Relaxed structures: AgInO2

In AgInO2, one In atom in 7 was replaced by Mn, Sb or Te. All runs used one cell of 28 atoms, in which the atoms and the lattice relaxed.

Mn substituting for In in AgInO2 (R-3m), 1 in 7, spin-polarized, relaxed in r2SCAN:
{"group": "P-1", "cell": {"a": 7.97, "b": 8.013, "c": 8.083, "alpha": 64.17, "beta": 65.29, "gamma": 65.05}, "sites": [["Ag", "1c", 0, 0.5, 0], ["Ag", "2i", 0.1533, 0.0633, 0.2905], ["Ag", "2i", 0.2887, 0.6551, 0.5617], ["Ag", "2i", 0.4236, 0.2164, 0.8623], ["In", "2i", 0.0751, 0.2836, 0.646], ["In", "2i", 0.2166, 0.8599, 0.9269], ["In", "2i", 0.3586, 0.4244, 0.2192], ["Mn", "1f", 0.5, 0, 0.5], ["O", "2i", 0.0369, 0.963, 0.1747], ["O", "2i", 0.1115, 0.6078, 0.1103], ["O", "2i", 0.1765, 0.5354, 0.4604], ["O", "2i", 0.2696, 0.1627, 0.4082], ["O", "2i", 0.322, 0.1059, 0.7492], ["O", "2i", 0.3986, 0.7757, 0.6644], ["O", "2i", 0.4663, 0.6718, 0.0305]]}

Mn substituting for In in AgInO2 (R-3m), 1 in 7, spin-polarized, relaxed in PBEsol:
{"group": "P-1", "cell": {"a": 7.933, "b": 7.976, "c": 8.043, "alpha": 64.42, "beta": 65.42, "gamma": 65.25}, "sites": [["Ag", "1c", 0, 0.5, 0], ["Ag", "2i", 0.1547, 0.0619, 0.2906], ["Ag", "2i", 0.2898, 0.6563, 0.5596], ["Ag", "2i", 0.4248, 0.2152, 0.8612], ["In", "2i", 0.0756, 0.2831, 0.6458], ["In", "2i", 0.2171, 0.8597, 0.9263], ["In", "2i", 0.3583, 0.4244, 0.2194], ["Mn", "1f", 0.5, 0, 0.5], ["O", "2i", 0.0373, 0.9638, 0.1748], ["O", "2i", 0.1107, 0.6077, 0.1099], ["O", "2i", 0.1766, 0.536, 0.4612], ["O", "2i", 0.2714, 0.16, 0.4079], ["O", "2i", 0.327, 0.1044, 0.7446], ["O", "2i", 0.3995, 0.7769, 0.6611], ["O", "2i", 0.467, 0.6724, 0.031]]}

Mn substituting for In in AgInO2 (R-3m), 1 in 7, spin-polarized, relaxed in r2SCAN+rVV10:
{"group": "P-1", "cell": {"a": 7.939, "b": 7.991, "c": 8.062, "alpha": 64.0, "beta": 65.09, "gamma": 64.89}, "sites": [["Ag", "1c", 0, 0.5, 0], ["Ag", "2i", 0.1531, 0.0637, 0.2902], ["Ag", "2i", 0.2886, 0.6549, 0.5621], ["Ag", "2i", 0.4238, 0.2163, 0.862], ["In", "2i", 0.0752, 0.2834, 0.6459], ["In", "2i", 0.2168, 0.8598, 0.9268], ["In", "2i", 0.3585, 0.4245, 0.2194], ["Mn", "1f", 0.5, 0, 0.5], ["O", "2i", 0.0374, 0.9633, 0.1745], ["O", "2i", 0.1109, 0.6077, 0.1104], ["O", "2i", 0.1768, 0.5357, 0.4606], ["O", "2i", 0.2692, 0.1625, 0.4081], ["O", "2i", 0.3234, 0.1057, 0.7482], ["O", "2i", 0.3982, 0.7756, 0.6642], ["O", "2i", 0.467, 0.6719, 0.0307]]}

Mn substituting for In in AgInO2 (R-3m), 1 in 7, spin-polarized, relaxed in HSE06:
{"group": "P-1", "cell": {"a": 7.977, "b": 8.003, "c": 8.071, "alpha": 64.5, "beta": 65.67, "gamma": 65.34}, "sites": [["Ag", "1c", 0, 0.5, 0], ["Ag", "2i", 0.1533, 0.0636, 0.2904], ["Ag", "2i", 0.2886, 0.6546, 0.5624], ["Ag", "2i", 0.4242, 0.2167, 0.8621], ["In", "2i", 0.0748, 0.2838, 0.6463], ["In", "2i", 0.2163, 0.8602, 0.9271], ["In", "2i", 0.3586, 0.4243, 0.219], ["Mn", "1f", 0.5, 0, 0.5], ["O", "2i", 0.0362, 0.9626, 0.175], ["O", "2i", 0.1125, 0.6078, 0.1102], ["O", "2i", 0.1761, 0.5348, 0.4602], ["O", "2i", 0.2705, 0.163, 0.4085], ["O", "2i", 0.3188, 0.1066, 0.7516], ["O", "2i", 0.3993, 0.7762, 0.6646], ["O", "2i", 0.4653, 0.6717, 0.0305]]}

Sb substituting for In in AgInO2 (R-3m), 1 in 7, relaxed in r2SCAN:
{"group": "R-3", "cell": {"a": 8.741, "c": 19.09}, "sites": [["Ag", "3a", 0, 0, 0], ["Ag", "18f", 0.0489, 0.2451, 0.6672], ["In", "18f", 0.0453, 0.2353, 0.1669], ["O", "6c", 0, 0, 0.11], ["O", "18f", 0.0459, 0.2384, 0.7773], ["O", "18f", 0.0476, 0.2365, 0.5567], ["Sb", "3b", 0, 0, 0.5]]}

Sb substituting for In in AgInO2 (R-3m), 1 in 7, relaxed in PBEsol:
{"group": "R-3", "cell": {"a": 8.739, "c": 18.939}, "sites": [["Ag", "3b", 0, 0, 0.5], ["Ag", "18f", 0.0499, 0.8034, 0.1672], ["In", "18f", 0.0453, 0.8101, 0.667], ["O", "6c", 0, 0, 0.3904], ["O", "18f", 0.0461, 0.8074, 0.2767], ["O", "18f", 0.0479, 0.8108, 0.0573], ["Sb", "3a", 0, 0, 0]]}

Sb substituting for In in AgInO2 (R-3m), 1 in 7, relaxed in r2SCAN+rVV10:
{"group": "R-3", "cell": {"a": 8.688, "c": 19.074}, "sites": [["Ag", "3b", 0, 0, 0.5], ["Ag", "18f", 0.0486, 0.8042, 0.1672], ["In", "18f", 0.0454, 0.81, 0.6668], ["O", "6c", 0, 0, 0.3904], ["O", "18f", 0.0459, 0.8075, 0.2771], ["O", "18f", 0.0473, 0.8122, 0.0569], ["Sb", "3a", 0, 0, 0]]}

Sb substituting for In in AgInO2 (R-3m), 1 in 7, relaxed in HSE06:
{"group": "R-3", "cell": {"a": 8.791, "c": 18.971}, "sites": [["Ag", "3b", 0, 0, 0.5], ["Ag", "18f", 0.0492, 0.8041, 0.1672], ["In", "18f", 0.045, 0.8099, 0.6669], ["O", "6c", 0, 0, 0.3895], ["O", "18f", 0.046, 0.808, 0.2775], ["O", "18f", 0.0487, 0.8072, 0.0567], ["Sb", "3a", 0, 0, 0]]}

Te substituting for In in AgInO2 (R-3m), 1 in 7, relaxed in r2SCAN:
{"group": "R-3", "cell": {"a": 8.752, "c": 19.19}, "sites": [["Ag", "3b", 0, 0, 0.5], ["Ag", "18f", 0.0483, 0.8061, 0.1672], ["In", "18f", 0.0442, 0.8105, 0.667], ["O", "6c", 0, 0, 0.3895], ["O", "18f", 0.0454, 0.8064, 0.2774], ["O", "18f", 0.0475, 0.8104, 0.0564], ["Te", "3a", 0, 0, 0]]}

Te substituting for In in AgInO2 (R-3m), 1 in 7, relaxed in PBEsol:
{"group": "R-3", "cell": {"a": 8.749, "c": 19.03}, "sites": [["Ag", "3b", 0, 0, 0.5], ["Ag", "18f", 0.0477, 0.8071, 0.1672], ["In", "18f", 0.0443, 0.8105, 0.6669], ["O", "6c", 0, 0, 0.3904], ["O", "18f", 0.0454, 0.8065, 0.2768], ["O", "18f", 0.0474, 0.8107, 0.0571], ["Te", "3a", 0, 0, 0]]}

Te substituting for In in AgInO2 (R-3m), 1 in 7, relaxed in r2SCAN+rVV10:
{"group": "R-3", "cell": {"a": 8.706, "c": 19.157}, "sites": [["Ag", "3a", 0, 0, 0], ["Ag", "18f", 0.0483, 0.2424, 0.6672], ["In", "18f", 0.0442, 0.2337, 0.167], ["O", "6c", 0, 0, 0.1102], ["O", "18f", 0.0453, 0.239, 0.7771], ["O", "18f", 0.0476, 0.2374, 0.5566], ["Te", "3b", 0, 0, 0.5]]}

Te substituting for In in AgInO2 (R-3m), 1 in 7, relaxed in HSE06:
{"group": "R-3", "cell": {"a": 8.787, "c": 19.13}, "sites": [["Ag", "3a", 0, 0, 0], ["Ag", "18f", 0.0477, 0.2399, 0.6672], ["In", "18f", 0.0442, 0.2337, 0.1668], ["O", "6c", 0, 0, 0.1107], ["O", "18f", 0.0454, 0.2386, 0.7778], ["O", "18f", 0.0472, 0.2363, 0.5559], ["Te", "3b", 0, 0, 0.5]]}
